Relaxed structures: Hf2Ta3Nb2C7

Biaxial strain was applied to Hf2Ta3Nb2C7 in the (001) plane. Positive strain is tensile. The atoms and the rest of the lattice relaxed, so that the only stress is the imposed one.

Hf2Ta3Nb2C7 (I4mm), -2% biaxial strain in the (001) plane, relaxed in PBEsol (VASP):
{"group": "I4mm", "cell": {"a": 3.109, "c": 31.617}, "sites": [["C", "2a", 0, 0, 0.0707], ["C", "2a", 0, 0, 0.2151], ["C", "2a", 0, 0, 0.356], ["C", "2a", 0, 0, 0.5011], ["C", "2a", 0, 0, 0.6419], ["C", "2a", 0, 0, 0.7863], ["C", "2a", 0, 0, 0.9298], ["Hf", "2a", 0, 0, 0.4281], ["Hf", "2a", 0, 0, 0.7135], ["Nb", "2a", 0, 0, 0.1421], ["Nb", "2a", 0, 0, 0.8576], ["Ta", "2a", 0, 0, 0.286], ["Ta", "2a", 0, 0, 0.5724], ["Ta", "2a", 0, 0, 0.9995]]}

Hf2Ta3Nb2C7 (I4mm), -1% biaxial strain in the (001) plane, relaxed in PBEsol (VASP):
{"group": "I4mm", "cell": {"a": 3.141, "c": 31.513}, "sites": [["C", "2a", 0, 0, 0.0708], ["C", "2a", 0, 0, 0.215], ["C", "2a", 0, 0, 0.356], ["C", "2a", 0, 0, 0.5011], ["C", "2a", 0, 0, 0.6418], ["C", "2a", 0, 0, 0.7863], ["C", "2a", 0, 0, 0.9297], ["Hf", "2a", 0, 0, 0.4282], ["Hf", "2a", 0, 0, 0.7135], ["Nb", "2a", 0, 0, 0.1421], ["Nb", "2a", 0, 0, 0.8576], ["Ta", "2a", 0, 0, 0.2859], ["Ta", "2a", 0, 0, 0.5723], ["Ta", "2a", 0, 0, 0.9996]]}

Hf2Ta3Nb2C7 (I4mm), +1% biaxial strain in the (001) plane, relaxed in PBEsol (VASP):
{"group": "I4mm", "cell": {"a": 3.204, "c": 31.306}, "sites": [["C", "2a", 0, 0, 0.0709], ["C", "2a", 0, 0, 0.2148], ["C", "2a", 0, 0, 0.356], ["C", "2a", 0, 0, 0.5012], ["C", "2a", 0, 0, 0.6417], ["C", "2a", 0, 0, 0.7863], ["C", "2a", 0, 0, 0.9295], ["Hf", "2a", 0, 0, 0.4284], ["Hf", "2a", 0, 0, 0.7136], ["Nb", "2a", 0, 0, 0.1422], ["Nb", "2a", 0, 0, 0.8576], ["Ta", "2a", 0, 0, 0.2858], ["Ta", "2a", 0, 0, 0.5721], ["Ta", "2a", 0, 0, 0.9999]]}

Hf2Ta3Nb2C7 (I4mm), +2% biaxial strain in the (001) plane, relaxed in PBEsol (VASP):
{"group": "I4mm", "cell": {"a": 3.236, "c": 31.195}, "sites": [["C", "2a", 0, 0, 0.071], ["C", "2a", 0, 0, 0.2146], ["C", "2a", 0, 0, 0.356], ["C", "2a", 0, 0, 0.5012], ["C", "2a", 0, 0, 0.6417], ["C", "2a", 0, 0, 0.7864], ["C", "2a", 0, 0, 0.9294], ["Hf", "2a", 0, 0, 0.4284], ["Hf", "2a", 0, 0, 0.7137], ["Nb", "2a", 0, 0, 0.1422], ["Nb", "2a", 0, 0, 0.8575], ["Ta", "2a", 0, 0, 0], ["Ta", "2a", 0, 0, 0.2858], ["Ta", "2a", 0, 0, 0.572]]}

Hf2Ta3Nb2C7 (I4mm), +2% biaxial strain in the (001) plane, other dimensions held, relaxed in PBEsol (VASP):
{"group": "I4mm", "cell": {"a": 3.236, "c": 31.411}, "sites": [["C", "2a", 0, 0, 0.071], ["C", "2a", 0, 0, 0.2147], ["C", "2a", 0, 0, 0.356], ["C", "2a", 0, 0, 0.5012], ["C", "2a", 0, 0, 0.6416], ["C", "2a", 0, 0, 0.7864], ["C", "2a", 0, 0, 0.9295], ["Hf", "2a", 0, 0, 0.4284], ["Hf", "2a", 0, 0, 0.7137], ["Nb", "2a", 0, 0, 0.1421], ["Nb", "2a", 0, 0, 0.8575], ["Ta", "2a", 0, 0, 0.2858], ["Ta", "2a", 0, 0, 0.5721], ["Ta", "2a", 0, 0, 0]]}
